Relaxed structures: MoP2

The amount of Ag in MoP2 was varied, by putting it in place of one Mo atom in cells of 36, 24 and 12 atoms. In each cell the atoms and the lattice relaxed.

Ag substituting for Mo in MoP2 (Cmc21), 8.33% Ag, relaxed in r2SCAN:
36
Lattice="-4.7481 -5.6359 5.0281 4.7481 -5.6359 5.0281 4.7481 5.6479 5.0415" pbc="T T T"
P 1.514 -0.847 1.861
P -1.583 -2.265 3.507
P 1.615 -2.239 3.52
P 3.165 3.483 3.606
P -3.104 -4.867 4.417
P -0.061 -4.867 4.417
P 3.165 -4.831 4.436
P 1.551 0.716 4.467
Mo -0.001 -1.07 5.045
Mo 3.165 -1.064 5.103
Mo 4.749 4.613 5.057
P 3.165 -3.369 6.025
P 0.099 -3.347 5.95
P 4.738 2.257 6.005
P 0.068 -6.483 6.889
P 3.165 -6.42 6.959
P 1.572 -0.771 6.977
P 4.759 -0.771 6.977
Ag -1.583 -4.346 7.491
Mo 3.165 1.064 7.547
Mo 1.587 -4.604 7.553
Mo 4.744 -4.604 7.553
Mo 6.331 1.076 7.556
P -0.032 -7.874 8.548
P 1.558 -2.264 8.539
P 4.773 -2.264 8.539
P 0.032 -4.92 9.495
P 3.165 -4.864 9.457
Mo 3.165 -1.078 10.042
Mo 1.584 -6.706 10.073
Mo 6.33 -1.023 10.085
P 1.484 -8.983 10.978
P 3.165 -3.391 11.045
P 6.341 -3.379 11.033
P 3.165 -6.382 12.019
Mo 4.748 -4.559 12.584

Ag substituting for Mo in MoP2 (Cmc21), 8.33% Ag, relaxed in PBEsol:
36
Lattice="-4.6904 -5.603 4.9839 4.6904 -5.603 4.9839 4.6904 5.6081 4.9896" pbc="T T T"
P 1.503 -0.843 1.851
P -1.563 -2.283 3.487
P 1.596 -2.255 3.497
P 3.127 3.413 3.574
P -3.076 -4.828 4.374
P -0.051 -4.828 4.374
P 3.127 -4.796 4.396
P 1.54 0.724 4.418
Mo 0.001 -1.059 4.993
Mo 3.127 -1.054 5.048
Mo 4.692 4.581 4.997
P 0.112 -3.302 5.904
P 3.127 -3.322 5.98
P 4.677 2.273 5.954
P 0.06 -6.446 6.835
P 3.127 -6.401 6.895
P 1.553 -0.779 6.913
P 4.701 -0.779 6.913
Ag -1.563 -4.366 7.384
Mo 1.571 -4.581 7.48
Mo 4.683 -4.581 7.48
Mo 3.127 1.053 7.468
Mo 6.254 1.065 7.476
P -0.033 -7.858 8.481
P 1.542 -2.286 8.468
P 4.712 -2.286 8.468
P 0.023 -4.879 9.402
P 3.127 -4.829 9.376
Mo 3.127 -1.072 9.944
Mo 1.562 -6.662 9.977
Mo 6.252 -1.022 9.981
P 1.452 -8.905 10.888
P 6.267 -3.33 10.938
P 3.127 -3.34 10.95
P 3.127 -6.367 11.907
Mo 4.69 -4.538 12.46

Ag substituting for Mo in MoP2 (Cmc21), 8.33% Ag, relaxed in HSE06:
36
Lattice="-4.706 -5.5958 4.9906 4.706 -5.5958 4.9906 4.706 5.6042 5.0001" pbc="T T T"
P 1.496 -0.847 1.847
P -1.569 -2.257 3.485
P 1.602 -2.232 3.501
P 3.137 3.428 3.586
P -3.078 -4.83 4.381
P -0.059 -4.83 4.381
P 3.137 -4.793 4.401
P 1.542 0.713 4.431
Mo -0.003 -1.053 5.005
Mo 4.704 4.584 5.015
Mo 3.137 -1.051 5.068
P 0.098 -3.309 5.904
P 3.137 -3.337 5.985
P 4.693 2.253 5.961
P 0.073 -6.443 6.837
P 3.137 -6.376 6.906
P 1.555 -0.767 6.924
P 4.72 -0.767 6.924
Ag -1.569 -4.364 7.382
Mo 1.568 -4.576 7.496
Mo 4.706 -4.576 7.496
Mo 3.137 1.051 7.487
Mo 6.275 1.063 7.495
P -0.034 -7.827 8.492
P 1.54 -2.258 8.477
P 4.734 -2.258 8.477
P 0.026 -4.883 9.421
P 3.137 -4.826 9.387
Mo 1.571 -6.649 9.995
Mo 3.137 -1.069 9.963
Mo 6.276 -1.011 10.005
P 1.471 -8.905 10.894
P 3.137 -3.357 10.964
P 6.287 -3.343 10.952
P 3.137 -6.349 11.933
Mo 4.706 -4.533 12.486

Ag substituting for Mo in MoP2 (Cmc21), 8.33% Ag, relaxed in HISS:
36
Lattice="-4.6999 -5.5711 4.973 4.6999 -5.5711 4.973 4.6999 5.5825 4.9859" pbc="T T T"
P 1.495 -0.843 1.839
P -1.567 -2.234 3.469
P 1.599 -2.211 3.488
P 3.133 3.43 3.574
P -3.073 -4.814 4.366
P -0.061 -4.814 4.366
P 3.133 -4.774 4.384
P 1.539 0.707 4.421
Mo -0.005 -1.046 4.991
Mo 4.698 4.571 5.003
Mo 3.133 -1.043 5.054
P 0.091 -3.304 5.88
P 4.687 2.236 5.943
P 3.133 -3.334 5.963
P 0.072 -6.414 6.812
P 3.133 -6.339 6.88
P 1.55 -0.758 6.9
P 4.716 -0.758 6.9
Ag -1.567 -4.34 7.363
Mo 1.559 -4.555 7.473
Mo 4.707 -4.555 7.473
Mo 3.133 1.046 7.467
Mo 6.267 1.058 7.475
P 1.535 -2.235 8.447
P 4.732 -2.235 8.447
P -0.032 -7.782 8.461
P 0.028 -4.864 9.394
P 3.133 -4.808 9.353
Mo 3.133 -1.063 9.931
Mo 1.571 -6.617 9.964
Mo 6.268 -1 9.976
P 1.475 -8.875 10.853
P 3.133 -3.354 10.924
P 6.279 -3.335 10.916
P 3.133 -6.313 11.892
Mo 4.7 -4.513 12.448

Ag substituting for Mo in MoP2 (Cmc21), 12.5% Ag, relaxed in r2SCAN:
24
Lattice="-4.7718 5.6553 0.0007 1.5875 5.6522 -5.0461 -1.5897 -5.6551 -5.0501" pbc="T T T"
P -1.725 2.291 -9.172
P -3.08 4.808 -8.209
Ag -0.007 1.319 -7.664
Mo -3.212 1.038 -7.559
P -1.556 -2.27 -6.556
P -3.215 3.393 -6.558
P -0.01 3.504 -6.508
P -1.61 0.724 -5.653
P -4.819 0.75 -5.64
P -3.163 6.375 -5.637
P 0.049 6.424 -5.648
Mo -3.194 -1.078 -5.041
Mo -4.756 4.569 -4.98
Mo -1.593 4.603 -5.017
Mo -3.181 10.241 -5.024
P -1.561 2.24 -4.084
P -4.64 2.288 -4.123
P -3.214 7.897 -4.076
P -0.1 4.807 -3.154
P -1.59 -0.773 -3.102
P -3.193 4.862 -3.092
Mo -3.161 1.041 -2.522
Mo 0.008 1.053 -2.517
P -3.176 3.375 -1.516

Ag substituting for Mo in MoP2 (Cmc21), 12.5% Ag, relaxed in PBEsol:
24
Lattice="-4.7133 5.6127 -0.0078 1.5673 5.6166 -5.0082 -1.5704 -5.6051 -4.9964" pbc="T T T"
P -1.72 2.319 -9.087
P -3.05 4.787 -8.134
Ag -0.017 1.258 -7.651
Mo -3.174 1.047 -7.496
P -1.536 -2.269 -6.48
P -3.175 3.352 -6.494
P -0.007 3.429 -6.442
P -1.582 0.742 -5.603
P -4.753 0.765 -5.594
P -3.134 6.349 -5.602
P 0.04 6.392 -5.611
Mo -3.152 -1.052 -5
Mo -1.576 4.581 -4.987
Mo -3.142 10.177 -4.993
Mo -4.699 4.554 -4.946
P -4.575 2.304 -4.08
P -1.538 2.267 -4.037
P -3.178 7.879 -4.042
P -1.57 -0.787 -3.066
P -3.152 4.823 -3.071
P -0.094 4.774 -3.125
Mo -3.114 1.036 -2.504
Mo 0.007 1.051 -2.5
P -3.138 3.325 -1.5

Ag substituting for Mo in MoP2 (Cmc21), 12.5% Ag, relaxed in HSE06:
24
Lattice="-4.727 5.6134 -0.0028 1.5738 5.6144 -5.0116 -1.5749 -5.6102 -5.0074" pbc="T T T"
P -1.71 2.299 -9.104
P -3.049 4.774 -8.15
Ag 0.004 1.246 -7.681
Mo -3.176 1.037 -7.501
P -1.54 -2.254 -6.493
P -3.184 3.368 -6.5
P -0.012 3.441 -6.446
P -1.591 0.731 -5.607
P -4.772 0.756 -5.601
P -3.136 6.339 -5.596
P 0.043 6.385 -5.611
Mo -3.161 -1.055 -4.999
Mo -1.579 4.583 -4.981
Mo -3.152 10.179 -4.993
Mo -4.715 4.552 -4.941
P -4.584 2.291 -4.098
P -1.544 2.244 -4.046
P -3.186 7.859 -4.043
P -1.576 -0.78 -3.062
P -3.161 4.829 -3.071
P -0.101 4.774 -3.13
Mo -3.138 1.033 -2.502
Mo 0.005 1.045 -2.496
P -3.149 3.347 -1.503

Ag substituting for Mo in MoP2 (Cmc21), 12.5% Ag, relaxed in HISS:
24
Lattice="-4.7211 5.592 -0.0018 1.5717 5.592 -4.9953 -1.5719 -5.5889 -4.992" pbc="T T T"
P -1.706 2.28 -9.081
P -3.045 4.753 -8.125
Ag 0.005 1.244 -7.658
Mo -3.162 1.029 -7.473
P -1.539 -2.235 -6.475
P -3.177 3.366 -6.48
P -0.013 3.442 -6.429
P -4.762 0.748 -5.585
P -1.589 0.725 -5.584
P -3.13 6.31 -5.573
P 0.04 6.353 -5.592
Mo -3.156 -1.049 -4.979
Mo -1.577 4.567 -4.96
Mo -3.148 10.141 -4.975
Mo -4.709 4.536 -4.921
P -4.579 2.271 -4.09
P -1.543 2.224 -4.033
P -3.18 7.815 -4.03
P -1.575 -0.77 -3.053
P -3.155 4.816 -3.063
P -0.098 4.757 -3.12
Mo -3.143 1.028 -2.49
Mo 0.005 1.037 -2.485
P -3.145 3.348 -1.502

Ag substituting for Mo in MoP2 (Cmc21), 25% Ag, relaxed in r2SCAN:
12
Lattice="-1.6071 -5.7238 0.0632 -3.191 0.0498 -5.1566 3.1801 0.0657 -5.1499" pbc="T T T"
P -0.482 -3.336 -9.423
Mo -1.632 -4.644 -7.545
P -1.617 -2.25 -6.625
P -3.207 -5.015 -5.678
P -0.033 -4.969 -5.655
Mo 0.032 -0.995 -5.076
Mo -3.227 -1.046 -5.04
P 0.433 -3.38 -4.242
P -1.627 -0.751 -3.207
P 1.656 -0.837 -3.136
Ag -1.637 -4.355 -2.671
P -1.55 -2.098 -1.561

Ag substituting for Mo in MoP2 (Cmc21), 25% Ag, relaxed in PBEsol:
12
Lattice="-1.5825 -5.6748 0.0683 -3.1398 0.054 -5.1003 3.1359 0.0691 -5.0979" pbc="T T T"
P -0.419 -3.274 -9.289
Mo -1.604 -4.59 -7.472
P -1.595 -2.252 -6.539
P -3.172 -4.944 -5.626
P -0.012 -4.91 -5.613
Mo -3.162 -1.024 -4.975
Mo 0.016 -0.985 -5.03
P 0.377 -3.319 -4.181
P -1.593 -0.752 -3.149
P 1.618 -0.828 -3.097
Ag -1.588 -4.331 -2.715
P -1.521 -2.128 -1.507

Ag substituting for Mo in MoP2 (Cmc21), 25% Ag, relaxed in HSE06:
12
Lattice="-1.6097 -5.6702 0.0743 -3.1988 0.0608 -5.0893 3.1859 0.0757 -5.0814" pbc="T T T"
P -0.501 -3.264 -9.293
Mo -1.633 -4.589 -7.434
P -1.624 -2.216 -6.516
P -3.211 -4.954 -5.595
P -0.033 -4.905 -5.579
Mo -3.24 -1.009 -4.968
Mo 0.039 -0.958 -4.991
P 0.45 -3.318 -4.183
P -1.64 -0.749 -3.156
P 1.662 -0.821 -3.082
Ag -1.633 -4.35 -2.684
P -1.563 -2.097 -1.52

Ag substituting for Mo in MoP2 (Cmc21), 25% Ag, relaxed in HISS:
12
Lattice="-1.6108 -5.6491 0.0772 -3.2034 0.0642 -5.0647 3.1928 0.077 -5.0583" pbc="T T T"
P -0.517 -3.254 -9.256
Mo -1.635 -4.572 -7.392
P -1.629 -2.191 -6.482
P -3.21 -4.939 -5.558
P -0.034 -4.889 -5.549
Mo 0.048 -0.947 -4.957
Mo -3.25 -1.001 -4.943
P 0.473 -3.311 -4.172
P 1.669 -0.82 -3.068
P -1.643 -0.739 -3.145
Ag -1.622 -4.339 -2.66
P -1.576 -2.075 -1.521
